Relaxed structures: Y3Sc2InN6

In Y3Sc2InN6, every N atom was replaced by P, As or Sb. Each began in the structure of Y3Sc2InN6, and the atoms and the lattice relaxed within its symmetry.

Y3Sc2InP6 (P3m1), relaxed in PBEsol:
{"group": "P3m1", "cell": {"a": 3.872, "c": 18.9}, "sites": [["In", "1a", 0, 0, 0.8353], ["P", "1a", 0, 0, 0.0745], ["P", "1a", 0, 0, 0.5787], ["P", "1b", "1/3", "2/3", 0.2496], ["P", "1b", "1/3", "2/3", 0.7547], ["P", "1c", "2/3", "1/3", 0.4243], ["P", "1c", "2/3", "1/3", 0.919], ["Sc", "1b", "1/3", "2/3", 0.5007], ["Sc", "1b", "1/3", "2/3", 0.998], ["Y", "1a", 0, 0, 0.3367], ["Y", "1c", "2/3", "1/3", 0.163], ["Y", "1c", "2/3", "1/3", 0.6653]]}

Y3Sc2InAs6 (P3m1), relaxed in PBEsol:
{"group": "P3m1", "cell": {"a": 3.979, "c": 19.48}, "sites": [["As", "1a", 0, 0, 0.0755], ["As", "1a", 0, 0, 0.5779], ["As", "1b", "1/3", "2/3", 0.2499], ["As", "1b", "1/3", "2/3", 0.7539], ["As", "1c", "2/3", "1/3", 0.4238], ["As", "1c", "2/3", "1/3", 0.9196], ["In", "1a", 0, 0, 0.8352], ["Sc", "1b", "1/3", "2/3", 0.4999], ["Sc", "1b", "1/3", "2/3", 0.9996], ["Y", "1a", 0, 0, 0.3365], ["Y", "1c", "2/3", "1/3", 0.164], ["Y", "1c", "2/3", "1/3", 0.664]]}

Y3Sc2InSb6 (P3m1), relaxed in PBEsol:
{"group": "P3m1", "cell": {"a": 4.232, "c": 20.982}, "sites": [["In", "1a", 0, 0, 0.8353], ["Sb", "1a", 0, 0, 0.0775], ["Sb", "1a", 0, 0, 0.5758], ["Sb", "1b", "1/3", "2/3", 0.2504], ["Sb", "1b", "1/3", "2/3", 0.7523], ["Sb", "1c", "2/3", "1/3", 0.423], ["Sb", "1c", "2/3", "1/3", 0.9216], ["Sc", "1b", "1/3", "2/3", 0.0024], ["Sc", "1b", "1/3", "2/3", 0.4986], ["Y", "1a", 0, 0, 0.3362], ["Y", "1c", "2/3", "1/3", 0.1653], ["Y", "1c", "2/3", "1/3", 0.6616]]}
